Tetragonal La2Rh4FeNiB2 from first principles

This crystal was built from LaRh2NiB (P4/mmm) by replacing 50% of the Ni by Pd in an ordered pattern, then replacing Pd by Fe.

How was it computed?
Our DFT code relaxed the cell in r2SCAN, with our DFT code's soft PAW datasets, plane waves to 500 eV, Gaussian smearing of 0.1 eV. A copy was also relaxed with PBEsol (our DFT code) and the machine-learned potential SevenNet-l3i5.

Computing times, on virtual CPUs of a shared AMD EPYC server
Method | k-points | One run
r2SCAN (our DFT code) | 8×8×8 | 75 s on 2 CPUs
PBEsol (our DFT code) | 8×8×8 | 68 s on 1 CPU
v2-sregTM (VASP) | 8×8×8 | not given
r2SCAN (our DFT code, second run) | 8×8×8 | 1.7 min on 1 CPU
SevenNet-l3i5 | n/a | under 1 s on 1 CPU
PBEsol+DMFT (w2dynamics) | 8×8×8 | not given
One run is the wall time to compute the 10-atom cell from scratch, at fixed geometry with those k-points, plus any analysis of its bands, orbitals and charges, which differs between methods. DMFT's k-points and times are for primitive cells, which can have fewer atoms, and one run covers its bands and all the iterations of its loop.

r2SCAN tends to overstate a metal's moments. Bulk La2Rh4FeNiB2 was computed with parallel spins. At its relaxed geometry under PBEsol, the lower of two antiparallel starts ends within 15 meV per magnetic atom, so the true order is left open. That test may not hold for r2SCAN, which finds much larger moments.

Where are the atoms?
The crystal is tetragonal (I4/mmm). Its primitive cell in extended XYZ format, in Å:
10
Lattice="4.1239 3.0221 3.0221 4.1239 -3.0221 3.0221 4.1239 3.0221 -3.0221" pbc="T T T"
B 6.211 3.022 0
B 6.161 0 3.022
Fe 4.124 3.022 0
Ni 4.124 0 3.022
Rh 2.062 -1.511 1.511
Rh 2.062 1.511 -1.511
Rh 2.062 1.511 1.511
Rh 6.186 1.511 1.511
La 0 0 0
La 4.124 0 0

What does the calculation predict?
Formation energy (eV/atom): r2SCAN gives −0.517, PBEsol gives −0.499, SevenNet-l3i5 gives −0.514
Spin moment per atom (μB): r2SCAN gives 0.19, PBEsol gives 0.16
Volume per atom (Å³): r2SCAN gives 15.07, PBEsol gives 14.50, SevenNet-l3i5 gives 15.30
Bulk modulus (GPa): PBEsol gives 170, SevenNet-l3i5 gives 139

It has no band gap in r2SCAN, and the states at the Fermi level are mainly Rh d and Fe d. Dynamical mean-field theory (PBEsol+DMFT in w2dynamics; U = 6.6 eV and J = 0.82 eV on Fe d; U = 8.5 eV and J = 0.93 eV on Ni d; U = 4.5 eV and J = 0.67 eV on Rh d; no 4f states) describes the paramagnet at 600 K. Such results depend on U and J. The paramagnet is a bad metal, in which d electrons of Fe scatter too strongly to form quasiparticles, so it has no mass enhancement. It has unscreened d moments of up to 2.0 μB.

What is known of its stability?
At 0 K, r2SCAN finds no imaginary vibration at the zone centre, though SevenNet-l3i5 finds it unstable, with imaginary vibration at the zone centre (down to 66i cm⁻¹).